Relaxed structures: CuBC4N4

In CuBC4N4, one Cu atom in 4 was replaced by Nb or Ru. All runs used one cell of 40 atoms, in which the atoms and the lattice relaxed.

Nb substituting for Cu in CuBC4N4 (P-43m), 1 in 4, relaxed in HSE06:
{"group": "I-43m", "cell": {"a": 10.927}, "sites": [["B", "8c", 0.2476, 0.2476, 0.7524], ["C", "8c", 0.1693, 0.1693, 0.1693], ["C", "24g", 0.1637, 0.1637, 0.6684], ["Cu", "6b", 0, 0, 0.5], ["N", "8c", 0.1078, 0.1078, 0.1078], ["N", "24g", 0.1038, 0.1038, 0.6062], ["Nb", "2a", 0, 0, 0]]}

Nb substituting for Cu in CuBC4N4 (P-43m), 1 in 4, relaxed in PBEsol:
{"group": "I-43m", "cell": {"a": 10.808}, "sites": [["B", "8c", 0.2464, 0.2464, 0.7536], ["C", "8c", 0.17, 0.17, 0.17], ["C", "24g", 0.1619, 0.1619, 0.6686], ["Cu", "6b", 0, 0, 0.5], ["N", "8c", 0.1069, 0.1069, 0.1069], ["N", "24g", 0.1012, 0.1012, 0.6039], ["Nb", "2a", 0, 0, 0]]}

Nb substituting for Cu in CuBC4N4 (P-43m), 1 in 4, relaxed in r2SCAN:
{"group": "I-43m", "cell": {"a": 10.841}, "sites": [["B", "8c", 0.2463, 0.2463, 0.7537], ["C", "8c", 0.1701, 0.1701, 0.1701], ["C", "24g", 0.1619, 0.1619, 0.6688], ["Cu", "6b", 0, 0, 0.5], ["N", "8c", 0.1077, 0.1077, 0.1077], ["N", "24g", 0.1018, 0.1018, 0.6048], ["Nb", "2a", 0, 0, 0]]}

Nb substituting for Cu in CuBC4N4 (P-43m), 1 in 4, relaxed in r2SCAN+D3(BJ):
{"group": "I-43m", "cell": {"a": 10.811}, "sites": [["B", "8c", 0.2461, 0.2461, 0.7539], ["C", "8c", 0.1703, 0.1703, 0.1703], ["C", "24g", 0.1617, 0.1617, 0.6689], ["Cu", "6b", 0, 0, 0.5], ["N", "8c", 0.1077, 0.1077, 0.1077], ["N", "24g", 0.1016, 0.1016, 0.6045], ["Nb", "2a", 0, 0, 0]]}

Ru substituting for Cu in CuBC4N4 (P-43m), 1 in 4, spin-polarized, relaxed in HSE06:
{"group": "I-43m", "cell": {"a": 10.944}, "sites": [["B", "8c", 0.2456, 0.2456, 0.7544], ["C", "8c", 0.171, 0.171, 0.171], ["C", "24g", 0.1625, 0.1625, 0.6697], ["Cu", "6b", 0, 0, 0.5], ["N", "8c", 0.1103, 0.1103, 0.1103], ["N", "24g", 0.1033, 0.1033, 0.6067], ["Ru", "2a", 0, 0, 0]]}

Ru substituting for Cu in CuBC4N4 (P-43m), 1 in 4, spin-polarized, relaxed in PBEsol:
{"group": "I-43m", "cell": {"a": 10.793}, "sites": [["B", "8c", 0.2466, 0.2466, 0.7534], ["C", "8c", 0.1691, 0.1691, 0.1691], ["C", "24g", 0.1623, 0.1623, 0.668], ["Cu", "6b", 0, 0, 0.5], ["N", "8c", 0.1067, 0.1067, 0.1067], ["N", "24g", 0.1014, 0.1014, 0.6037], ["Ru", "2a", 0, 0, 0]]}

Ru substituting for Cu in CuBC4N4 (P-43m), 1 in 4, spin-polarized, relaxed in r2SCAN:
{"group": "I-43m", "cell": {"a": 10.848}, "sites": [["B", "8c", 0.245, 0.245, 0.755], ["C", "8c", 0.1709, 0.1709, 0.1709], ["C", "24g", 0.1612, 0.1612, 0.6695], ["Cu", "6b", 0, 0, 0.5], ["N", "8c", 0.1094, 0.1094, 0.1094], ["N", "24g", 0.1015, 0.1015, 0.6051], ["Ru", "2a", 0, 0, 0]]}

Ru substituting for Cu in CuBC4N4 (P-43m), 1 in 4, spin-polarized, relaxed in r2SCAN+D3(BJ):
{"group": "I-43m", "cell": {"a": 10.816}, "sites": [["B", "8c", 0.245, 0.245, 0.755], ["C", "8c", 0.1709, 0.1709, 0.1709], ["C", "24g", 0.1612, 0.1612, 0.6695], ["Cu", "6b", 0, 0, 0.5], ["N", "8c", 0.1092, 0.1092, 0.1092], ["N", "24g", 0.1014, 0.1014, 0.6048], ["Ru", "2a", 0, 0, 0]]}
